Computed properties of Y2PdCuAl4 (Amm2)

The starting structure is a calculated one from the Open Quantum Materials Database.

Structure relaxed by r2SCAN in our DFT code. Relaxed separately: PBEsol (our DFT code).

Computing times, on virtual CPUs of a shared AMD EPYC server
Method | k-points | One run
r2SCAN (our DFT code) | 6×10×10 | 2.9 min on 1 CPU
PBEsol (our DFT code) | 6×10×10 | 87 s on 1 CPU
r2SCAN+SOC (our DFT code) | 6×10×10 | 2 min on 2 CPUs
MS-PBEl (VASP) | 6×10×10 | not given
HSE06 (our DFT code) | 5×8×8 | 3.1 min on 6 CPUs
HISS+SOC (our DFT code) | 5×8×8 | 3.8 min on 16 CPUs
One run is the wall time to compute the 8-atom cell from scratch, at fixed geometry with those k-points, plus any analysis of its bands, orbitals and charges, which differs between methods.

The resistivity is only the part that phonons cause in a perfect, ordered crystal, by the Boltzmann equation with harmonic phonons and no thermal expansion. In tests, half of 74 compounds measured 1.1 to 2 times r2SCAN's value, or 1.2 to 2.1 times PBEsol's, in part from their defects. A quarter measured more, carbides often several times as much, and a few about a third less than was computed. The mean over directions is the inverse of the mean conductivity, and is near a polycrystal's value.

data_Y2PdCuAl4
_symmetry_space_group_name_H-M 'Amm2'
_symmetry_Int_Tables_number 38
_cell_length_a 6.826
_cell_length_b 4.242
_cell_length_c 10.237
_cell_angle_alpha 90
_cell_angle_beta 90
_cell_angle_gamma 90
loop_
_atom_site_label
_atom_site_fract_x
_atom_site_fract_y
_atom_site_fract_z
Al1 0.1989 0 0.7193
Al2 0.3066 0 0.4284
Cu1 0.5 0 0.8626
Y1 0 0 0.0035
Y2 0.5 0 0.1429
Pd1 0 0 0.2837

Formation energy (eV/atom): r2SCAN gives −0.688, PBEsol gives −0.658
Volume per atom (Å³): r2SCAN gives 18.52, PBEsol gives 18.12
Resistivity from phonons at 300 K (mean over directions), in μΩ cm: r2SCAN gives 24.0, PBEsol gives 26.7
Bulk modulus (GPa): PBEsol gives 98

It has no band gap in r2SCAN. It has none in HSE06 or HISS+SOC either.

At 0 K, r2SCAN finds no imaginary vibration in a supercell of 144 atoms.